Mg2PbZnS4 (Pm)

This crystal was derived from Mg2HgZnTe4 (Pm; itself made from ZnTe by substitution) by replacing Hg by Pb, then replacing Te by S.

How was it computed?
We optimised the atoms and lattice with plane-wave HSE06 in VASP, keeping the symmetry. We then ran the hybrid DD-r2SCANH (VASP) on the result. For comparison we relaxed it with r2SCAN (VASP).

Computing times, on virtual CPUs of a shared Intel Xeon server
Method | k-points | One run
HSE06 (VASP) | 2×3×2 | 5.5 min on 1 CPU
r2SCAN (VASP) | 4×7×4 | 3.9 min on 2 CPUs
DD-r2SCANH (VASP) | 3×4×2 | 98 s on 8 CPUs
One run is the wall time to compute the 8-atom cell from scratch, at fixed geometry with those k-points, plus any analysis of its bands, orbitals and charges, which differs between methods. One run of DD-r2SCANH (VASP) leaves out the run for its permittivity. Semilocal runs correct the energies, forces and stresses of HSE06 (VASP) for a coarse k-mesh, and a single run's time leaves them out.

A machine-learned potential finds that this structure, once disturbed, distorts and gains at least 21 meV per atom. The DD-r2SCANH k-mesh misses a band edge, which was reached by a step of 0.09 eV along the r2SCAN bands. Spin-orbit coupling is left out of the properties listed below, though the crystal holds Pb. The formation energy's elemental references include the S8 molecule. Optical values are for the mean permittivity over polarisations, from direct transitions, broadened by 0.1 eV or more, and lack excitons, local fields and phonons. They have a k-mesh of their own (8×12×8), which can leave them a few per cent off. For DD-r2SCANH they come from the transitions of r2SCAN, all moved by the difference between the direct gaps, which can jump by a few tenths of an eV where that gap changes its k-point or its bands. For HSE06 they come from its own bands, often on a coarser mesh. The onset of absorption is not the band gap. In tests on known crystals, it was typically 23% too low in PBEsol and 8% too low in r2SCAN, but 9% too high with the hybrid HSE06. DD-r2SCANH is a dielectric-dependent global hybrid on r2SCAN, whose share of exact exchange is 1/ε∞. By the cell's electronic permittivity in PBEsol, 1/ε∞ is 16.3%. The HSE06 k-mesh is coarse, which can put its gap about 0.1 eV off.

What does the calculation predict?
Method | Band gap (eV) | Formation energy (eV/atom) | Volume per atom (Å³) | Onset of strong absorption (10 per μm), in eV
HSE06 | 1.82 | −1.011 | 23.95 | 3.13
r2SCAN | 1.36 | −1.102 | 23.74 | 2.70
DD-r2SCANH | 2.20 | n/a | n/a | 3.44

In HSE06 the gap is indirect; the valence edge is mainly S p.

Where are the atoms?
The crystal is monoclinic (Pm). Its primitive cell in JSON:
{"lattice_angstrom": [[6.7614, 0.0, 0.1], [0.0, 4.0283, 0.0], [-3.2825, 0.0, 6.9858]], "species": ["Mg", "Mg", "Zn", "S", "S", "S", "S", "Pb"], "fractional": [[0.7412, 0.0, 0.26], [0.7694, 0.5, 0.7446], [0.2187, 0.5, 0.2398], [0.887, 0.0, 0.6224], [0.349, 0.0, 0.1725], [0.3755, 0.5, 0.5718], [0.8318, 0.5, 0.1039], [0.3273, 0.0, 0.785]]}